Relaxed structures: Fe3Ge

In Fe3Ge, one Ge atom in 8 was replaced by Zn or Bi. All runs used one cell of 32 atoms, in which the atoms and the lattice relaxed.

Zn substituting for Ge in Fe3Ge (Fm-3m), 1 in 8, spin-polarized, relaxed in PBEsol:
{"group": "Fm-3m", "cell": {"a": 11.273}, "sites": [["Fe", "8c", 0.25, 0.25, 0.25], ["Fe", "24e", 0, 0, 0.2524], ["Fe", "32f", 0.1248, 0.1248, 0.1248], ["Fe", "32f", 0.1261, 0.1261, 0.3739], ["Ge", "4a", 0, 0, 0], ["Ge", "24d", 0, 0.25, 0.25], ["Zn", "4b", 0, 0, 0.5]]}

Zn substituting for Ge in Fe3Ge (Fm-3m), 1 in 8, spin-polarized, relaxed in r2SCAN (doubtful):
{"group": "Fm-3m", "cell": {"a": 11.517}, "sites": [["Fe", "8c", 0.25, 0.25, 0.25], ["Fe", "24e", 0, 0, 0.2497], ["Fe", "32f", 0.125, 0.125, 0.375], ["Fe", "32f", 0.1255, 0.1255, 0.1255], ["Ge", "4a", 0, 0, 0], ["Ge", "24d", 0, 0.25, 0.25], ["Zn", "4b", 0, 0, 0.5]]}

Bi substituting for Ge in Fe3Ge (Fm-3m), 1 in 8, spin-polarized, relaxed in PBEsol:
{"group": "Fm-3m", "cell": {"a": 11.366}, "sites": [["Bi", "4b", 0, 0, 0.5], ["Fe", "8c", 0.25, 0.25, 0.25], ["Fe", "24e", 0, 0, 0.2465], ["Fe", "32f", 0.1244, 0.1244, 0.1244], ["Fe", "32f", 0.13, 0.13, 0.37], ["Ge", "4a", 0, 0, 0], ["Ge", "24d", 0, 0.25, 0.25]]}

Bi substituting for Ge in Fe3Ge (Fm-3m), 1 in 8, spin-polarized, relaxed in r2SCAN (doubtful):
{"group": "Fm-3m", "cell": {"a": 11.62}, "sites": [["Bi", "4b", 0, 0, 0.5], ["Fe", "8c", 0.25, 0.25, 0.25], ["Fe", "24e", 0, 0, 0.2482], ["Fe", "32f", 0.1245, 0.1245, 0.1245], ["Fe", "32f", 0.1304, 0.1304, 0.3696], ["Ge", "4a", 0, 0, 0], ["Ge", "24d", 0, 0.25, 0.25]]}
